Relaxed structures: Hf2NbTi2C5

Biaxial strain was applied to Hf2NbTi2C5 in the (0001) plane. Positive strain is tensile. The atoms and the rest of the lattice relaxed, so that the only stress is the imposed one.

Hf2NbTi2C5 (R3m), -1.5% biaxial strain in the (0001) plane, relaxed in PBE (VASP):
{"group": "R3m", "cell": {"a": 3.135, "c": 39.139}, "sites": [["C", "3a", 0, 0, 0.1983], ["C", "3a", 0, 0, 0.4023], ["C", "3a", 0, 0, 0.6019], ["C", "3a", 0, 0, 0.7989], ["C", "3a", 0, 0, 0.9986], ["Hf", "3a", 0, 0, 0.7003], ["Hf", "3a", 0, 0, 0.9008], ["Nb", "3a", 0, 0, 0.4983], ["Ti", "3a", 0, 0, 0.1001], ["Ti", "3a", 0, 0, 0.3005]]}

Hf2NbTi2C5 (R3m), -1.5% biaxial strain in the (0001) plane, relaxed in r2SCAN (VASP):
{"group": "R3m", "cell": {"a": 3.133, "c": 39.117}, "sites": [["C", "3a", 0, 0, 0.0013], ["C", "3a", 0, 0, 0.2015], ["C", "3a", 0, 0, 0.3981], ["C", "3a", 0, 0, 0.5981], ["C", "3a", 0, 0, 0.8012], ["Hf", "3a", 0, 0, 0.099], ["Hf", "3a", 0, 0, 0.2997], ["Nb", "3a", 0, 0, 0.5016], ["Ti", "3a", 0, 0, 0.6994], ["Ti", "3a", 0, 0, 0.9001]]}

Hf2NbTi2C5 (R3m), -0.75% biaxial strain in the (0001) plane, relaxed in PBE (VASP):
{"group": "R3m", "cell": {"a": 3.159, "c": 38.976}, "sites": [["C", "3a", 0, 0, 0.1982], ["C", "3a", 0, 0, 0.4022], ["C", "3a", 0, 0, 0.6018], ["C", "3a", 0, 0, 0.7989], ["C", "3a", 0, 0, 0.9986], ["Hf", "3a", 0, 0, 0.7004], ["Hf", "3a", 0, 0, 0.9008], ["Nb", "3a", 0, 0, 0.4983], ["Ti", "3a", 0, 0, 0.1002], ["Ti", "3a", 0, 0, 0.3006]]}

Hf2NbTi2C5 (R3m), -0.75% biaxial strain in the (0001) plane, relaxed in r2SCAN (VASP):
{"group": "R3m", "cell": {"a": 3.157, "c": 38.963}, "sites": [["C", "3a", 0, 0, 0.0013], ["C", "3a", 0, 0, 0.2014], ["C", "3a", 0, 0, 0.3982], ["C", "3a", 0, 0, 0.5981], ["C", "3a", 0, 0, 0.8012], ["Hf", "3a", 0, 0, 0.099], ["Hf", "3a", 0, 0, 0.2997], ["Nb", "3a", 0, 0, 0.5016], ["Ti", "3a", 0, 0, 0.6994], ["Ti", "3a", 0, 0, 0.9]]}

Hf2NbTi2C5 (R3m), +0.75% biaxial strain in the (0001) plane, relaxed in PBE (VASP):
{"group": "R3m", "cell": {"a": 3.207, "c": 38.656}, "sites": [["C", "3a", 0, 0, 0.1982], ["C", "3a", 0, 0, 0.4022], ["C", "3a", 0, 0, 0.6017], ["C", "3a", 0, 0, 0.799], ["C", "3a", 0, 0, 0.9987], ["Hf", "3a", 0, 0, 0.7004], ["Hf", "3a", 0, 0, 0.9008], ["Nb", "3a", 0, 0, 0.4982], ["Ti", "3a", 0, 0, 0.1002], ["Ti", "3a", 0, 0, 0.3006]]}

Hf2NbTi2C5 (R3m), +0.75% biaxial strain in the (0001) plane, relaxed in r2SCAN (VASP):
{"group": "R3m", "cell": {"a": 3.205, "c": 38.66}, "sites": [["C", "3a", 0, 0, 0.1987], ["C", "3a", 0, 0, 0.4018], ["C", "3a", 0, 0, 0.6017], ["C", "3a", 0, 0, 0.7987], ["C", "3a", 0, 0, 0.9988], ["Hf", "3a", 0, 0, 0.7004], ["Hf", "3a", 0, 0, 0.9009], ["Nb", "3a", 0, 0, 0.4983], ["Ti", "3a", 0, 0, 0.1], ["Ti", "3a", 0, 0, 0.3007]]}

Hf2NbTi2C5 (R3m), +1.5% biaxial strain in the (0001) plane, relaxed in PBE (VASP):
{"group": "R3m", "cell": {"a": 3.231, "c": 38.499}, "sites": [["C", "3a", 0, 0, 0.1982], ["C", "3a", 0, 0, 0.4021], ["C", "3a", 0, 0, 0.6016], ["C", "3a", 0, 0, 0.7991], ["C", "3a", 0, 0, 0.9987], ["Hf", "3a", 0, 0, 0.7005], ["Hf", "3a", 0, 0, 0.9008], ["Nb", "3a", 0, 0, 0.4982], ["Ti", "3a", 0, 0, 0.1002], ["Ti", "3a", 0, 0, 0.3007]]}

Hf2NbTi2C5 (R3m), +1.5% biaxial strain in the (0001) plane, relaxed in r2SCAN (VASP):
{"group": "R3m", "cell": {"a": 3.229, "c": 38.509}, "sites": [["C", "3a", 0, 0, 0.0012], ["C", "3a", 0, 0, 0.2013], ["C", "3a", 0, 0, 0.3984], ["C", "3a", 0, 0, 0.5982], ["C", "3a", 0, 0, 0.8013], ["Hf", "3a", 0, 0, 0.0991], ["Hf", "3a", 0, 0, 0.2996], ["Nb", "3a", 0, 0, 0.5018], ["Ti", "3a", 0, 0, 0.6993], ["Ti", "3a", 0, 0, 0.8999]]}

Hf2NbTi2C5 (R3m), +1.5% biaxial strain in the (0001) plane, other dimensions held, relaxed in PBE (VASP):
{"group": "R3m", "cell": {"a": 3.231, "c": 38.816}, "sites": [["C", "3a", 0, 0, 0.1982], ["C", "3a", 0, 0, 0.4021], ["C", "3a", 0, 0, 0.6016], ["C", "3a", 0, 0, 0.7991], ["C", "3a", 0, 0, 0.9987], ["Hf", "3a", 0, 0, 0.7005], ["Hf", "3a", 0, 0, 0.9007], ["Nb", "3a", 0, 0, 0.4982], ["Ti", "3a", 0, 0, 0.1002], ["Ti", "3a", 0, 0, 0.3006]]}

Hf2NbTi2C5 (R3m), +1.5% biaxial strain in the (0001) plane, other dimensions held, relaxed in r2SCAN (VASP):
{"group": "R3m", "cell": {"a": 3.229, "c": 38.81}, "sites": [["C", "3a", 0, 0, 0.0012], ["C", "3a", 0, 0, 0.2012], ["C", "3a", 0, 0, 0.3985], ["C", "3a", 0, 0, 0.5982], ["C", "3a", 0, 0, 0.8013], ["Hf", "3a", 0, 0, 0.0991], ["Hf", "3a", 0, 0, 0.2996], ["Nb", "3a", 0, 0, 0.5017], ["Ti", "3a", 0, 0, 0.6993], ["Ti", "3a", 0, 0, 0.9]]}
